Cubic Au2SnIn from first principles

This crystal was built from Au2AgIn (I4/mmm) by replacing Ag by Sn.

Our DFT code relaxed the cell in PBEsol, with our DFT code's soft PAW datasets, plane waves to 420 eV, Gaussian smearing of 0.1 eV. A copy was also relaxed with the machine-learned potential PET-OMat-S.

Computing times, on virtual CPUs of a shared Intel Xeon server
Method | k-points | One run
PBEsol (our DFT code) | 13×13×13 | 37 s on 1 CPU
rMS-RPBEl (VASP) | 13×13×13 | not given
r2SCAN (our DFT code) | 13×13×13 | 1.7 min on 2 CPUs
HSE06 (our DFT code) | 11×11×11 | 45 s on 12 CPUs
RPA@r2SCAN (VASP) | n/a | not given
PET-OMat-S | n/a | under 1 s on 1 CPU
One run is the wall time to compute the 4-atom cell from scratch, at fixed geometry with those k-points, plus any analysis of its bands, orbitals and charges, which differs between methods. The RPA's time for a cell covers about twenty starts of its program, on the primitive cell and several k-meshes, which count as one run.

The cell's proportions changed by 38% as it relaxed. A machine-learned potential finds that this structure, once disturbed, distorts and gains at least 124 meV per atom. The plasma energy is the unscreened one, from the bands' slopes on the Fermi surface, which was sampled on a fine grid of its own, and not on the k-mesh. It is not the plasmon's energy, which is shifted by transitions between bands. Among metals that have been measured, Drude fits to optical data mostly come within 10% of such values for simple and noble metals. They are up to about 40% lower for transition metals and their compounds, and lower still for strongly correlated ones. Spin-orbit coupling can matter with Au: in tests on metals with 5d elements, it lowered the plasma energy by 5% typically and 17% at most. The product ρλ of resistivity and mean free path follows from the Fermi surface alone, which was sampled on a fine grid of its own, and not on the k-mesh. It assumes one mean free path λ for all electrons, and gives neither ρ nor λ by itself. The smaller it is, the less resistivity a thin film's or wire's surfaces add. As a guide to real films it is rough: among metals that have been measured, fits to resistivity against thickness match it for some, and are larger for most, at times tenfold. Spin-orbit coupling can matter with Au: in tests on W and Pt, it raised ρλ by 10 to 25%.

The crystal is cubic (Fm-3m). Its primitive cell in fractional coordinates:
a, b, c = 4.897, 4.897, 4.897 Å; α, β, γ = 120°, 120°, 90°
Sn 0 0 0
In 0.5 0.5 0
Au 0.75 0.25 0.5
Au 0.25 0.75 0.5

At 0 K, PBEsol finds almost no stiffness against one strain. The RPA's numerical error is about 5 meV per atom in a crystal with a clear gap and 15 in one without, or at times three times that, so it doesn't resolve smaller differences. In RPA@r2SCAN (VASP), at the PBEsol geometry and so with some strain energy, this crystal's formation energy from the elements is −0.027 eV/atom.

Property | Method and value
Formation energy (eV/atom) | PBEsol gives −0.058, PET-OMat-S gives −0.089
Volume per atom (Å³) | PBEsol gives 20.76, PET-OMat-S gives 22.14
Drude plasma energy (mean over directions), in eV | PBEsol gives 9.44
Resistivity times mean free path, ρλ (mean over directions), in 10⁻¹⁶ Ω m² | PBEsol gives 7.25

It has no band gap in PBEsol. It has none in HSE06 either.